Ti4WV3C4 (R3m)

This crystal was derived from Ti4TaV3C4 (R3m; itself made from Ti2C by substitution) by replacing Ta by W.

Method
The geometry is from r2SCAN (our DFT code, 500 eV cutoff) under symmetry constraints. Values from the hybrid HSE06 (our DFT code), PBEsol (our DFT code) and the machine-learned potential PET-OMAD-S follow a separate relaxation.

Computing times, on virtual CPUs of a shared AMD EPYC server
Method | k-points | One run
r2SCAN (our DFT code) | 7×7×7 | 74 s on 1 CPU
r2SCAN (VASP) | 7×7×7 | not given
PBEsol (our DFT code) | 7×7×7 | 45 s on 1 CPU
r2SCAN+SOC (our DFT code) | 7×7×7 | 2 min on 2 CPUs
HSE06 (our DFT code) | 7×7×7 | 2.3 min on 8 CPUs
PET-OMAD-S | n/a | under 1 s on 1 CPU
One run is the wall time to compute the 12-atom cell from scratch, at fixed geometry with those k-points, plus any analysis of its bands, orbitals and charges, which differs between methods.

The formation energy's elemental references include diamond-cubic C. HSE06 tends to make a metal's bands too wide and its moments too large, so a GGA is often nearer to measurement. The density of states is a broadened average over interpolated bands, and can be 20% or more from the value at the Fermi level itself.

Structure
The crystal is trigonal (R3m). Its primitive cell in fractional coordinates:
a, b, c = 5.865, 5.865, 5.865 Å; α, β, γ = 60.93°, 60.93°, 60.93°
C 0.1249 0.1249 0.6169
C 0.6169 0.1249 0.1249
C 0.1249 0.6169 0.1249
C 0.1285 0.1285 0.1285
Ti 0.3706 0.8756 0.8756
Ti 0.8756 0.8756 0.3706
Ti 0.8756 0.3706 0.8756
Ti 0.875 0.875 0.875
V 0.3675 0.3675 0.8926
V 0.8926 0.3675 0.3675
V 0.3675 0.8926 0.3675
W 0.3806 0.3806 0.3806

Properties
Property | r2SCAN | HSE06 | PBEsol | PET-OMAD-S
Formation energy (eV/atom) | −0.563 | −0.568 | −0.519 | −0.560
Volume per atom (Å³) | 12.14 | 11.91 | 11.89 | 11.94
Density of states within 0.4 eV of E_F (states/eV per atom) | 0.77 | 0.48 | 0.85 | n/a
Highest phonon at Γ (cm⁻¹) | n/a | n/a | 750 | 740

It has no band gap in r2SCAN, and the states at the Fermi level are mainly V d and Ti d. It has none in HSE06 either.

Stability
At 0 K, PBEsol finds it unstable against strain.